Relaxed structures: MgAg2In

Films of MgAg2In with (110) faces were cut to different thicknesses. Each has the bulk's composition, and bare surfaces. The in-plane lattice was held at the bulk's, and all atoms relaxed.

MgAg2In (Fm-3m), relaxed in r2SCAN (VASP):
{"group": "Fm-3m", "cell": {"a": 6.689}, "sites": [["Ag", "8c", 0.25, 0.25, 0.25], ["In", "4b", 0, 0, 0.5], ["Mg", "4a", 0, 0, 0]]}

The (110) surface of MgAg2In (Fm-3m), 4.7 Å film, relaxed in r2SCAN (VASP):
8
Lattice="4.7299 0 0 0 6.6891 0 0 0 15.3473" pbc="T T F"
In 2.365 0 6.413
Ag 0 1.69 6.502
Mg 2.365 3.345 6.519
Ag 0 4.999 6.502
Mg 0 0 8.828
Ag 2.365 1.655 8.845
Ag 2.365 5.034 8.845
In 0 3.345 8.935

The (110) surface of MgAg2In (Fm-3m), 4.7 Å film, relaxed in PBEsol (VASP):
8
Lattice="4.6945 0 0 0 6.6391 0 0 0 15.3473" pbc="T T F"
In 2.347 0 6.422
Ag 0 1.655 6.541
Mg 2.347 3.32 6.474
Ag 0 4.984 6.541
Ag 2.347 1.664 8.806
Ag 2.347 4.975 8.806
Mg 0 0 8.874
In 0 3.32 8.925

The (110) surface of MgAg2In (Fm-3m), 7.0 Å film, relaxed in r2SCAN (VASP):
12
Lattice="4.7299 0 0 0 6.6891 0 0 0 17.6945" pbc="T T F"
In 2.365 0 6.285
Ag 0 1.659 6.508
Mg 2.365 3.345 6.451
Ag 0 5.03 6.508
Mg 0 0 8.847
Ag 2.365 1.595 8.847
In 0 3.345 8.847
Ag 2.365 5.094 8.847
Ag 0 1.659 11.186
Mg 2.365 3.345 11.244
Ag 0 5.03 11.186
In 2.365 0 11.41

The (110) surface of MgAg2In (Fm-3m), 7.0 Å film, relaxed in PBEsol (VASP):
12
Lattice="4.6945 0 0 0 6.6391 0 0 0 17.6945" pbc="T T F"
In 2.347 0 6.31
Mg 2.347 3.32 6.446
Ag 0 1.643 6.528
Ag 0 4.996 6.528
Mg 0 0 8.847
Ag 2.347 1.591 8.847
In 0 3.32 8.847
Ag 2.347 5.048 8.847
Ag 0 1.643 11.167
Mg 2.347 3.32 11.249
Ag 0 4.996 11.167
In 2.347 0 11.385

The (110) surface of MgAg2In (Fm-3m), 9.4 Å film, relaxed in r2SCAN (VASP):
16
Lattice="4.7299 0 0 0 6.6891 0 0 0 20.0418" pbc="T T F"
In 2.365 0 6.096
Mg 2.365 3.345 6.431
Ag 0 1.551 6.603
Ag 0 5.138 6.603
Ag 2.365 1.539 8.701
Ag 2.365 5.15 8.701
In 0 3.345 8.813
Mg 0 0 9.022
Mg 2.365 3.345 11.02
In 2.365 0 11.228
Ag 0 1.805 11.341
Ag 0 4.884 11.341
Ag 2.365 1.794 13.439
Ag 2.365 4.895 13.439
Mg 0 0 13.611
In 0 3.345 13.946

The (110) surface of MgAg2In (Fm-3m), 9.4 Å film, relaxed in PBEsol (VASP):
16
Lattice="4.6945 0 0 0 6.6391 0 0 0 20.0418" pbc="T T F"
In 2.347 0 6.136
Mg 2.347 3.32 6.427
Ag 0 1.54 6.636
Ag 0 5.099 6.636
Ag 2.347 1.537 8.696
Ag 2.347 5.102 8.696
In 0 3.32 8.836
Mg 0 0 9.033
Mg 2.347 3.32 11.009
In 2.347 0 11.206
Ag 0 1.783 11.346
Ag 0 4.857 11.346
Ag 2.347 1.78 13.406
Ag 2.347 4.859 13.406
Mg 0 0 13.615
In 0 3.32 13.906
